Relaxed structures: HfZr2TiSi8

The amount of Ta in HfZr2TiSi8 was varied, by putting it in place of one Zr atom in cells of 36 and 24 atoms. In each cell the atoms and the lattice relaxed.

HfZr2TiSi8 (Amm2), relaxed in r2SCAN:
{"group": "Amm2", "cell": {"a": 7.275, "b": 3.637, "c": 14.503}, "sites": [["Hf", "2a", 0, 0, 0.1037], ["Si", "2a", 0, 0, 0.4519], ["Si", "2a", 0, 0, 0.7475], ["Si", "2b", 0.5, 0, 0.4514], ["Si", "2b", 0.5, 0, 0.7436], ["Si", "4c", 0.2535, 0, 0.2457], ["Si", "4c", 0.2564, 0, 0.5591], ["Ti", "2b", 0.5, 0, 0.1052], ["Zr", "4c", 0.2509, 0, 0.8935]]}

HfZr2TiSi8 (Amm2), relaxed in HSE03:
{"group": "Amm2", "cell": {"a": 7.265, "b": 3.639, "c": 14.415}, "sites": [["Hf", "2a", 0, 0, 0.1034], ["Si", "2a", 0, 0, 0.4505], ["Si", "2a", 0, 0, 0.748], ["Si", "2b", 0.5, 0, 0.4498], ["Si", "2b", 0.5, 0, 0.7437], ["Si", "4c", 0.2539, 0, 0.2461], ["Si", "4c", 0.2574, 0, 0.56], ["Ti", "2b", 0.5, 0, 0.1048], ["Zr", "4c", 0.2511, 0, 0.8938]]}

HfZr2TiSi8 (Amm2), relaxed in HSE06:
{"group": "Amm2", "cell": {"a": 7.259, "b": 3.635, "c": 14.409}, "sites": [["Hf", "2a", 0, 0, 0.8966], ["Si", "2a", 0, 0, 0.252], ["Si", "2a", 0, 0, 0.5495], ["Si", "2b", 0.5, 0, 0.2563], ["Si", "2b", 0.5, 0, 0.5502], ["Si", "4c", 0.2539, 0, 0.7539], ["Si", "4c", 0.2574, 0, 0.44], ["Ti", "2b", 0.5, 0, 0.8951], ["Zr", "4c", 0.2511, 0, 0.1062]]}

Ta substituting for Zr in HfZr2TiSi8 (Amm2), 16.7% Ta, relaxed in r2SCAN:
36
Lattice="-7.2576 3.6328 -0.0011 -0.0006 -5.4483 -7.1929 0.0014 -5.4484 7.1929" pbc="T T T"
Hf 0 -5.451 -5.701
Si -3.627 -3.631 -3.685
Si 0 -7.265 -3.625
Si -1.841 -5.448 -3.642
Si -0.005 -3.632 -3.627
Si -5.411 -1.816 -3.647
Zr -1.817 -7.271 -1.52
Zr -5.434 -3.631 -1.518
Zr -1.828 -3.626 -1.52
Zr -5.444 0.007 -1.523
Si -0.024 -9.117 -0.722
Si -3.626 -5.451 -0.709
Si -0.003 -5.446 -0.699
Si -3.603 -1.776 -0.735
Si -0.031 -1.782 -0.723
Si -5.4 -5.454 0.84
Si -5.39 -1.81 0.837
Si -5.394 1.816 0.821
Si -1.861 -9.097 0.864
Si -1.862 -5.448 0.856
Si -1.866 -1.8 0.866
Ti -3.624 -7.268 1.519
Hf -0.001 -7.267 1.492
Ti -3.624 -3.631 1.519
Hf -0.002 -3.626 1.493
Ti -3.626 0.002 1.51
Si -3.618 -5.448 3.523
Si -5.415 -3.632 3.539
Si -3.625 -1.817 3.508
Si -5.421 0 3.546
Si -1.837 -7.254 3.558
Si -0.015 -5.447 3.582
Si -1.837 -3.642 3.558
Ta -1.821 -5.447 5.609
Zr -5.427 -1.823 5.669
Si -3.597 -3.669 6.455

Ta substituting for Zr in HfZr2TiSi8 (Amm2), 16.7% Ta, relaxed in PBEsol:
36
Lattice="-7.2455 3.6235 -0.001 0.0004 -5.4326 -7.066 0.0022 -5.4327 7.0662" pbc="T T T"
Hf -0.001 -5.435 -5.618
Si 0.001 -7.243 -3.556
Si -1.837 -5.432 -3.576
Si -3.621 -3.621 -3.617
Si -0.003 -3.623 -3.557
Si -5.401 -1.809 -3.581
Zr -1.816 -7.249 -1.479
Zr -5.422 -3.62 -1.477
Zr -1.825 -3.615 -1.479
Zr -5.432 0.008 -1.482
Si -3.601 -1.776 -0.753
Si -0.02 -9.086 -0.742
Si -3.619 -5.434 -0.733
Si -0.002 -5.43 -0.724
Si -0.027 -1.782 -0.743
Si -5.382 1.812 0.841
Si -1.859 -9.067 0.877
Si -5.385 -5.437 0.855
Si -1.86 -5.432 0.868
Si -5.379 -1.804 0.852
Si -1.865 -1.798 0.878
Ti -3.615 -7.246 1.475
Hf 0 -7.247 1.451
Ti -3.617 -3.619 1.475
Hf -0.003 -3.616 1.452
Ti -3.619 0.002 1.465
Si -3.619 -1.811 3.448
Si -1.834 -7.234 3.495
Si -3.613 -5.432 3.462
Si -0.013 -5.432 3.524
Si -5.405 -3.621 3.479
Si -1.834 -3.63 3.495
Si -5.411 0 3.485
Ta -1.82 -5.432 5.533
Zr -5.415 -1.817 5.585
Si -3.594 -3.653 6.312

Ta substituting for Zr in HfZr2TiSi8 (Amm2), 16.7% Ta, relaxed in HSE03:
36
Lattice="-7.2499 3.6354 -0.0013 0.0001 -5.4503 -7.1521 0.0026 -5.4505 7.1523" pbc="T T T"
Hf 0 -5.453 -5.673
Si -3.623 -3.632 -3.662
Si 0.001 -7.267 -3.598
Si -1.84 -5.45 -3.616
Si -0.004 -3.634 -3.6
Si -5.401 -1.815 -3.621
Zr -1.816 -7.273 -1.508
Zr -5.426 -3.632 -1.506
Zr -1.827 -3.627 -1.508
Zr -5.436 0.008 -1.51
Si -3.6 -1.779 -0.753
Si -0.022 -9.118 -0.737
Si -3.621 -5.452 -0.73
Si -0.001 -5.448 -0.717
Si -0.03 -1.785 -0.738
Si -5.385 -5.455 0.849
Si -5.378 -1.809 0.845
Si -5.381 1.818 0.832
Si -1.864 -9.099 0.874
Si -1.865 -5.45 0.863
Si -1.87 -1.802 0.876
Ti -3.617 -7.27 1.506
Hf 0 -7.27 1.479
Ti -3.619 -3.632 1.506
Hf -0.002 -3.628 1.48
Ti -3.62 0.002 1.496
Si -1.836 -7.258 3.54
Si -3.615 -5.45 3.503
Si -5.406 -3.633 3.523
Si -1.836 -3.641 3.54
Si -3.621 -1.817 3.489
Si -5.414 0.001 3.531
Si -0.013 -5.449 3.566
Ta -1.82 -5.449 5.583
Zr -5.42 -1.823 5.642
Si -3.594 -3.667 6.398

Ta substituting for Zr in HfZr2TiSi8 (Amm2), 16.7% Ta, relaxed in HSE06:
36
Lattice="-7.245 3.6319 -0.0014 0.0002 -5.4447 -7.1471 0.0028 -5.445 7.1473" pbc="T T T"
Hf 0 -5.447 -5.669
Si -3.62 -3.628 -3.66
Si 0.001 -7.26 -3.596
Si -1.838 -5.444 -3.613
Si -0.004 -3.63 -3.597
Si -5.397 -1.813 -3.619
Zr -1.814 -7.266 -1.507
Zr -5.422 -3.628 -1.505
Zr -1.826 -3.623 -1.508
Zr -5.432 0.008 -1.509
Si -3.598 -1.777 -0.753
Si -0.022 -9.108 -0.736
Si -3.619 -5.447 -0.73
Si -0.001 -5.442 -0.716
Si -0.03 -1.784 -0.736
Si -5.381 -5.45 0.848
Si -5.374 -1.807 0.844
Si -5.377 1.816 0.832
Si -1.862 -9.089 0.874
Si -1.864 -5.444 0.862
Si -1.869 -1.8 0.875
Ti -3.615 -7.262 1.505
Hf 0.001 -7.262 1.478
Ti -3.616 -3.628 1.505
Hf -0.001 -3.624 1.479
Ti -3.618 0.002 1.495
Si -1.835 -7.251 3.537
Si -3.612 -5.444 3.5
Si -5.402 -3.629 3.521
Si -1.835 -3.637 3.537
Si -3.618 -1.815 3.487
Si -5.41 0.001 3.529
Si -0.013 -5.444 3.564
Ta -1.819 -5.443 5.579
Zr -5.416 -1.82 5.637
Si -3.592 -3.663 6.394

Ta substituting for Zr in HfZr2TiSi8 (Amm2), 25% Ta, relaxed in r2SCAN:
24
Lattice="0.0001 7.2419 0.0014 0.0012 1.8118 7.1779 7.2567 -3.6209 0.0006" pbc="T T T"
Si 1.864 1.813 0.825
Si 1.862 5.432 0.823
Si 5.393 -1.828 0.861
Si 5.393 1.832 0.863
Ti 3.635 -0.003 1.516
Hf 7.251 -0.001 1.488
Ti 3.632 3.628 1.526
Hf 0.002 7.246 1.503
Si 1.846 0.002 3.537
Si 3.633 1.809 3.504
Si 1.837 3.623 3.536
Si 3.638 5.432 3.526
Si 7.242 -1.81 3.587
Si 5.42 -0.012 3.552
Si 7.254 1.807 3.565
Si 5.42 3.636 3.559
Ta 5.435 5.434 5.605
Zr 1.841 1.811 5.661
Zr 5.434 1.808 5.663
Zr 1.806 5.431 5.662
Si 3.656 -0.036 6.443
Si 3.658 3.657 6.443
Si 7.23 -0.034 6.456
Si 7.228 3.655 6.454

Ta substituting for Zr in HfZr2TiSi8 (Amm2), 25% Ta, relaxed in PBEsol:
24
Lattice="-0.0001 7.2223 0.0008 0.001 1.8064 7.0573 7.2418 -3.6112 0.0007" pbc="T T T"
Si 1.863 1.807 0.842
Si 1.861 5.418 0.84
Si 5.38 -1.821 0.873
Si 5.379 1.823 0.875
Hf 7.235 -0.002 1.448
Ti 3.628 -0.004 1.474
Ti 3.626 3.618 1.483
Hf 7.241 3.615 1.461
Si 3.625 1.805 3.447
Si 7.229 -1.806 3.53
Si 1.842 0.002 3.479
Si 5.407 -0.011 3.491
Si 7.239 1.803 3.51
Si 1.834 3.612 3.478
Si 5.407 3.624 3.498
Si 3.628 5.417 3.466
Ta 5.421 5.418 5.53
Zr 1.838 1.806 5.58
Zr 5.421 1.803 5.58
Zr 1.805 5.416 5.58
Si 3.645 -0.032 6.306
Si 7.218 -0.03 6.316
Si 3.647 3.643 6.306
Si 7.216 3.64 6.315

Ta substituting for Zr in HfZr2TiSi8 (Amm2), 25% Ta, relaxed in HSE03:
24
Lattice="0.0002 7.2431 0.0017 0.0014 1.8124 7.1444 7.2476 -3.6214 0.0006" pbc="T T T"
Si 1.868 1.813 0.834
Si 1.867 5.434 0.833
Si 5.38 -1.827 0.869
Si 5.38 1.831 0.871
Ti 3.63 -0.002 1.507
Hf 7.242 -0.001 1.479
Ti 3.629 3.628 1.517
Hf 0.002 7.247 1.493
Si 1.847 0.003 3.526
Si 5.411 -0.01 3.538
Si 3.628 1.81 3.489
Si 1.837 3.624 3.525
Si 5.411 3.635 3.545
Si 3.632 5.433 3.509
Si 7.234 -1.811 3.575
Si 7.244 1.807 3.555
Zr 1.839 1.812 5.638
Zr 5.426 1.809 5.639
Zr 1.805 5.432 5.639
Ta 5.427 5.434 5.582
Si 3.651 -0.033 6.392
Si 7.222 -0.031 6.408
Si 3.652 3.655 6.393
Si 7.221 3.654 6.407

Ta substituting for Zr in HfZr2TiSi8 (Amm2), 25% Ta, relaxed in HSE06:
24
Lattice="0.0002 7.2348 0.0017 0.0014 1.8103 7.14 7.243 -3.6172 0.0006" pbc="T T T"
Si 1.867 1.811 0.833
Si 1.866 5.427 0.832
Si 5.376 -1.825 0.868
Si 5.376 1.829 0.87
Ti 3.628 -0.002 1.507
Hf 7.238 -0.001 1.478
Ti 3.626 3.624 1.516
Hf 0.002 7.238 1.493
Si 1.846 0.003 3.523
Si 5.408 -0.01 3.536
Si 3.626 1.808 3.487
Si 1.835 3.62 3.523
Si 5.407 3.631 3.542
Si 3.629 5.427 3.506
Si 7.229 -1.809 3.573
Si 7.24 1.805 3.553
Zr 1.838 1.809 5.634
Zr 5.423 1.807 5.635
Zr 1.804 5.426 5.635
Ta 5.423 5.428 5.578
Si 3.648 -0.033 6.389
Si 7.218 -0.031 6.404
Si 7.216 3.649 6.403
Si 3.649 3.651 6.389
